Monoclinic Sc8Ge2N2Se3S from first principles

This crystal was built from Sc4CNSe2 (P2/m) by replacing 25% of the Se by S in an ordered pattern, then replacing C by Ge.

Method
VASP relaxed the cell in r2SCAN, with PBE PAW potentials (N, S, Sc_sv, Ge_d, Se), a 520 eV cutoff, Gaussian smearing of 0.1 eV. A copy was also relaxed with PBEsol (VASP) and the machine-learned potential PET-OMAD-S.

Computing times, on virtual CPUs of a shared Intel Xeon server
Method | k-points | One run
r2SCAN (VASP) | 5×5×5 | 4.2 min on 12 CPUs
PBEsol (VASP) | 5×5×5 | 3 min on 8 CPUs
PET-OMAD-S | n/a | under 1 s on 1 CPU
One run is the wall time to compute the 16-atom cell from scratch, at fixed geometry with those k-points, plus any analysis of its bands, orbitals and charges, which differs between methods.

The formation energy's elemental references include the S8 molecule. The density of states is a broadened average over interpolated bands, and can be 20% or more from the value at the Fermi level itself.

Structure
The crystal is monoclinic (C2/m). Its primitive cell in fractional coordinates:
a, b, c = 7.364, 7.364, 7.489 Å; α, β, γ = 119.55°, 119.55°, 59.55°
Ge 0 0 0
Ge 0.5 0.5 0
N 0 0.5 0
N 0.5 0 0
Sc 0.2597 0.2503 0.7887
Sc 0.7503 0.7597 0.7887
Sc 0.7403 0.7497 0.2113
Sc 0.2497 0.2403 0.2113
Sc 0.223 0.723 0.2163
Sc 0.7249 0.2249 0.2182
Sc 0.2751 0.7751 0.7818
Sc 0.777 0.277 0.7837
S 0.5 0 0.5
Se 0 0.5 0.5
Se 0 0 0.5
Se 0.5 0.5 0.5

Properties
Property | r2SCAN | PBEsol | PET-OMAD-S
Formation energy (eV/atom) | −1.595 | −1.471 | −1.494
Volume per atom (Å³) | 18.01 | 17.39 | 17.33
Bulk modulus (GPa) | n/a | n/a | 100
Density of states within 0.4 eV of E_F (states/eV per atom) | 0.32 | 0.34 | n/a

It has no band gap in r2SCAN, and the states at the Fermi level are mainly Sc d. r2SCAN in the program GPAW has no result, as it didn't converge within the allowed steps.

Stability
At 0 K, PET-OMAD-S finds no imaginary vibration at the zone centre.